Relaxed structures: UFeGa5

One point defect at a time was put into UFeGa5: Ga-on-Fe antisite; Ga vacancy (12-fold site). The perfect cell has 28 atoms. In each cell the atoms and the lattice relaxed.

A neutral Ga-on-Fe antisite in UFeGa5 (P4/mmm), 28-atom cell, spin-polarized, relaxed in PBEsol (VASP):
{"group": "I4/mmm", "cell": {"a": 8.455, "c": 13.208}, "sites": [["Fe", "2b", 0, 0, 0.5], ["Fe", "4c", 0, 0.5, 0], ["Ga", "2a", 0, 0, 0], ["Ga", "8f", 0.25, 0.25, 0.25], ["Ga", "16n", 0, 0.2475, 0.4027], ["Ga", "16n", 0, 0.2628, 0.0996], ["U", "4d", 0, 0.5, 0.25], ["U", "4e", 0, 0, 0.2474]]}

A neutral Ga vacancy (12-fold site) in UFeGa5 (P4/mmm), 28-atom cell, spin-polarized, relaxed in PBEsol (VASP):
{"group": "I4/mmm", "cell": {"a": 8.36, "c": 13.226}, "sites": [["Fe", "8f", 0.25, 0.25, 0.25], ["Ga", "2a", 0, 0, 0], ["Ga", "4c", 0, 0.5, 0], ["Ga", "16n", 0, 0.2444, 0.3462], ["Ga", "16n", 0, 0.2521, 0.1543], ["U", "8h", 0.2497, 0.2497, 0.5]]}
